Relaxed structures: Zr2CrZn

In Zr2CrZn, one Cr atom in 8 was replaced by Ti, Fe or Ni. All runs used one cell of 32 atoms, in which the atoms and the lattice relaxed.

Zr2CrZn (P4/mmm), relaxed in HSE06 (doubtful: the cells may be in different spin or electronic states, so their differences needn't come from the stated change):
{"group": "P4/mmm", "cell": {"a": 3.3, "c": 6.57}, "sites": [["Cr", "1c", 0.5, 0.5, 0], ["Zn", "1d", 0.5, 0.5, 0.5], ["Zr", "2g", 0, 0, 0.2275]]}

Ti substituting for Cr in Zr2CrZn (P4/mmm), 1 in 8, spin-polarized, relaxed in r2SCAN (doubtful):
{"group": "I4/mmm", "cell": {"a": 9.315, "c": 13.76}, "sites": [["Cr", "2b", 0, 0, 0.5], ["Cr", "4c", 0, 0.5, 0], ["Cr", "8h", 0.2492, 0.2492, 0.5], ["Ti", "2a", 0, 0, 0], ["Zn", "4d", 0, 0.5, 0.25], ["Zn", "4e", 0, 0, 0.2415], ["Zn", "8f", 0.25, 0.25, 0.25], ["Zr", "16n", 0, 0.2471, 0.3757], ["Zr", "16n", 0, 0.257, 0.1254]]}

Ti substituting for Cr in Zr2CrZn (P4/mmm), 1 in 8, spin-polarized, relaxed in PBEsol (doubtful: the cells may be in different spin or electronic states, so their differences needn't come from the stated change):
{"group": "I4/mmm", "cell": {"a": 9.269, "c": 12.915}, "sites": [["Cr", "2b", 0, 0, 0.5], ["Cr", "4c", 0, 0.5, 0], ["Cr", "8h", 0.2455, 0.2455, 0], ["Ti", "2a", 0, 0, 0], ["Zn", "4d", 0, 0.5, 0.25], ["Zn", "4e", 0, 0, 0.2427], ["Zn", "8f", 0.25, 0.25, 0.25], ["Zr", "16n", 0, 0.2475, 0.3826], ["Zr", "16n", 0, 0.2587, 0.1199]]}

Ti substituting for Cr in Zr2CrZn (P4/mmm), 1 in 8, spin-polarized, relaxed in r2SCAN+rVV10 (doubtful):
{"group": "I4/mmm", "cell": {"a": 9.28, "c": 13.647}, "sites": [["Cr", "2b", 0, 0, 0.5], ["Cr", "4c", 0, 0.5, 0], ["Cr", "8h", 0.2463, 0.2463, 0.5], ["Ti", "2a", 0, 0, 0], ["Zn", "4d", 0, 0.5, 0.25], ["Zn", "4e", 0, 0, 0.2436], ["Zn", "8f", 0.25, 0.25, 0.25], ["Zr", "16n", 0, 0.2482, 0.3752], ["Zr", "16n", 0, 0.2533, 0.1233]]}

Fe substituting for Cr in Zr2CrZn (P4/mmm), 1 in 8, spin-polarized, relaxed in r2SCAN (doubtful: the cells may be in different spin or electronic states, so their differences needn't come from the stated change):
{"group": "I4/mmm", "cell": {"a": 9.315, "c": 13.606}, "sites": [["Cr", "2b", 0, 0, 0.5], ["Cr", "4c", 0, 0.5, 0], ["Cr", "8h", 0.2439, 0.2439, 0.5], ["Fe", "2a", 0, 0, 0], ["Zn", "4d", 0, 0.5, 0.25], ["Zn", "4e", 0, 0, 0.2501], ["Zn", "8f", 0.25, 0.25, 0.25], ["Zr", "16n", 0, 0.247, 0.1212], ["Zr", "16n", 0, 0.251, 0.3744]]}

Fe substituting for Cr in Zr2CrZn (P4/mmm), 1 in 8, spin-polarized, relaxed in PBEsol (doubtful: the cells may be in different spin or electronic states, so their differences needn't come from the stated change):
{"group": "I4/mmm", "cell": {"a": 9.199, "c": 12.921}, "sites": [["Cr", "2b", 0, 0, 0.5], ["Cr", "4c", 0, 0.5, 0], ["Cr", "8h", 0.2498, 0.2498, 0.5], ["Fe", "2a", 0, 0, 0], ["Zn", "4d", 0, 0.5, 0.25], ["Zn", "4e", 0, 0, 0.2559], ["Zn", "8f", 0.25, 0.25, 0.25], ["Zr", "16n", 0, 0.2469, 0.1177], ["Zr", "16n", 0, 0.2519, 0.3825]]}

Fe substituting for Cr in Zr2CrZn (P4/mmm), 1 in 8, spin-polarized, relaxed in r2SCAN+rVV10 (doubtful: the cells may be in different spin or electronic states, so their differences needn't come from the stated change):
{"group": "I4/mmm", "cell": {"a": 9.274, "c": 13.558}, "sites": [["Cr", "2b", 0, 0, 0.5], ["Cr", "4c", 0, 0.5, 0], ["Cr", "8h", 0.2439, 0.2439, 0.5], ["Fe", "2a", 0, 0, 0], ["Zn", "4d", 0, 0.5, 0.25], ["Zn", "4e", 0, 0, 0.25], ["Zn", "8f", 0.25, 0.25, 0.25], ["Zr", "16n", 0, 0.2471, 0.1211], ["Zr", "16n", 0, 0.251, 0.3744]]}

Ni substituting for Cr in Zr2CrZn (P4/mmm), 1 in 8, spin-polarized, relaxed in r2SCAN (doubtful: the cells may be in different spin or electronic states, so their differences needn't come from the stated change):
{"group": "I4/mmm", "cell": {"a": 9.28, "c": 13.609}, "sites": [["Cr", "2b", 0, 0, 0.5], ["Cr", "4c", 0, 0.5, 0], ["Cr", "8h", 0.2434, 0.2434, 0.5], ["Ni", "2a", 0, 0, 0], ["Zn", "4d", 0, 0.5, 0.25], ["Zn", "4e", 0, 0, 0.2515], ["Zn", "8f", 0.25, 0.25, 0.25], ["Zr", "16n", 0, 0.2468, 0.1205], ["Zr", "16n", 0, 0.2509, 0.3742]]}

Ni substituting for Cr in Zr2CrZn (P4/mmm), 1 in 8, spin-polarized, relaxed in PBEsol (doubtful: the cells may be in different spin or electronic states, so their differences needn't come from the stated change):
{"group": "I4/mmm", "cell": {"a": 9.207, "c": 12.923}, "sites": [["Cr", "2b", 0, 0, 0.5], ["Cr", "4c", 0, 0.5, 0], ["Cr", "8h", 0.2499, 0.2499, 0.5], ["Ni", "2a", 0, 0, 0], ["Zn", "4d", 0, 0.5, 0.25], ["Zn", "4e", 0, 0, 0.2546], ["Zn", "8f", 0.25, 0.25, 0.25], ["Zr", "16n", 0, 0.2503, 0.1185], ["Zr", "16n", 0, 0.2513, 0.3825]]}

Ni substituting for Cr in Zr2CrZn (P4/mmm), 1 in 8, spin-polarized, relaxed in r2SCAN+rVV10 (doubtful: the cells may be in different spin or electronic states, so their differences needn't come from the stated change):
{"group": "I4/mmm", "cell": {"a": 9.247, "c": 13.543}, "sites": [["Cr", "2b", 0, 0, 0.5], ["Cr", "4c", 0, 0.5, 0], ["Cr", "8h", 0.2437, 0.2437, 0.5], ["Ni", "2a", 0, 0, 0], ["Zn", "4d", 0, 0.5, 0.25], ["Zn", "4e", 0, 0, 0.2515], ["Zn", "8f", 0.25, 0.25, 0.25], ["Zr", "16n", 0, 0.2468, 0.1206], ["Zr", "16n", 0, 0.2511, 0.3743]]}

Ni substituting for Cr in Zr2CrZn (P4/mmm), 1 in 8, spin-polarized, relaxed in HSE06 (doubtful):
{"group": "I4/mmm", "cell": {"a": 9.517, "c": 13.437}, "sites": [["Cr", "2b", 0, 0, 0.5], ["Cr", "4c", 0, 0.5, 0], ["Cr", "8h", 0.2445, 0.2445, 0.5], ["Ni", "2a", 0, 0, 0], ["Zn", "4d", 0, 0.5, 0.25], ["Zn", "4e", 0, 0, 0.2534], ["Zn", "8f", 0.25, 0.25, 0.25], ["Zr", "16n", 0, 0.2457, 0.1222], ["Zr", "16n", 0, 0.2537, 0.3737]]}
